Relaxed structures: TiIrGe

In TiIrGe, one Ti atom in 12 was replaced by Zr or Ta. All runs used one cell of 36 atoms, in which the atoms and the lattice relaxed.

TiIrGe (P63/mmc), relaxed in PBEsol:
{"group": "P6_3/mmc", "cell": {"a": 4.327, "c": 5.388}, "sites": [["Ge", "2d", "1/3", "2/3", 0.75], ["Ir", "2c", "1/3", "2/3", 0.25], ["Ti", "2a", 0, 0, 0]]}

TiIrGe (P63/mmc), relaxed in r2SCAN+rVV10:
{"group": "P6_3/mmc", "cell": {"a": 4.33, "c": 5.422}, "sites": [["Ge", "2d", "1/3", "2/3", 0.75], ["Ir", "2c", "1/3", "2/3", 0.25], ["Ti", "2a", 0, 0, 0]]}

Zr substituting for Ti in TiIrGe (P63/mmc), 1 in 12, relaxed in r2SCAN:
{"group": "P-31m", "cell": {"a": 7.52, "c": 11.023}, "sites": [["Ge", "6k", 0, 0.3336, 0.8693], ["Ge", "6k", 0, 0.3339, 0.3753], ["Ir", "6k", 0, 0.3335, 0.6242], ["Ir", "6k", 0, 0.3365, 0.128], ["Ti", "1b", 0, 0, 0.5], ["Ti", "2c", "1/3", "2/3", 0], ["Ti", "2d", "1/3", "2/3", 0.5], ["Ti", "2e", 0, 0, 0.2592], ["Ti", "4h", "1/3", "2/3", 0.2504], ["Zr", "1a", 0, 0, 0]]}

Zr substituting for Ti in TiIrGe (P63/mmc), 1 in 12, relaxed in PBEsol:
{"group": "P-31m", "cell": {"a": 7.507, "c": 10.862}, "sites": [["Ge", "6k", 0, 0.3338, 0.8709], ["Ge", "6k", 0, 0.3339, 0.375], ["Ir", "6k", 0, 0.3335, 0.6239], ["Ir", "6k", 0, 0.3363, 0.1275], ["Ti", "1b", 0, 0, 0.5], ["Ti", "2c", "1/3", "2/3", 0], ["Ti", "2d", "1/3", "2/3", 0.5], ["Ti", "2e", 0, 0, 0.2584], ["Ti", "4h", "1/3", "2/3", 0.2502], ["Zr", "1a", 0, 0, 0]]}

Zr substituting for Ti in TiIrGe (P63/mmc), 1 in 12, relaxed in r2SCAN+rVV10:
{"group": "P-31m", "cell": {"a": 7.511, "c": 10.94}, "sites": [["Ge", "6k", 0, 0.3336, 0.87], ["Ge", "6k", 0, 0.334, 0.3751], ["Ir", "6k", 0, 0.3334, 0.6241], ["Ir", "6k", 0, 0.3366, 0.1277], ["Ti", "1b", 0, 0, 0.5], ["Ti", "2c", "1/3", "2/3", 0], ["Ti", "2d", "1/3", "2/3", 0.5], ["Ti", "2e", 0, 0, 0.259], ["Ti", "4h", "1/3", "2/3", 0.2502], ["Zr", "1a", 0, 0, 0]]}

Ta substituting for Ti in TiIrGe (P63/mmc), 1 in 12, relaxed in r2SCAN:
{"group": "P-31m", "cell": {"a": 7.515, "c": 10.949}, "sites": [["Ge", "6k", 0, 0.3334, 0.6253], ["Ge", "6k", 0, 0.3352, 0.1268], ["Ir", "6k", 0, 0.333, 0.8748], ["Ir", "6k", 0, 0.333, 0.3751], ["Ta", "1a", 0, 0, 0], ["Ti", "1b", 0, 0, 0.5], ["Ti", "2c", "1/3", "2/3", 0], ["Ti", "2d", "1/3", "2/3", 0.5], ["Ti", "2e", 0, 0, 0.2502], ["Ti", "4h", "1/3", "2/3", 0.2508]]}

Ta substituting for Ti in TiIrGe (P63/mmc), 1 in 12, relaxed in PBEsol:
{"group": "P-31m", "cell": {"a": 7.498, "c": 10.817}, "sites": [["Ge", "6k", 0, 0.3334, 0.6251], ["Ge", "6k", 0, 0.3353, 0.1268], ["Ir", "6k", 0, 0.3329, 0.8747], ["Ir", "6k", 0, 0.3331, 0.3752], ["Ta", "1a", 0, 0, 0], ["Ti", "1b", 0, 0, 0.5], ["Ti", "2c", "1/3", "2/3", 0], ["Ti", "2d", "1/3", "2/3", 0.5], ["Ti", "2e", 0, 0, 0.2511], ["Ti", "4h", "1/3", "2/3", 0.2508]]}

Ta substituting for Ti in TiIrGe (P63/mmc), 1 in 12, relaxed in r2SCAN+rVV10:
{"group": "P-31m", "cell": {"a": 7.501, "c": 10.887}, "sites": [["Ge", "6k", 0, 0.3335, 0.3747], ["Ge", "6k", 0, 0.3352, 0.8732], ["Ir", "6k", 0, 0.333, 0.6248], ["Ir", "6k", 0, 0.333, 0.1253], ["Ta", "1a", 0, 0, 0], ["Ti", "1b", 0, 0, 0.5], ["Ti", "2c", "1/3", "2/3", 0], ["Ti", "2d", "1/3", "2/3", 0.5], ["Ti", "2e", 0, 0, 0.2504], ["Ti", "4h", "1/3", "2/3", 0.2507]]}
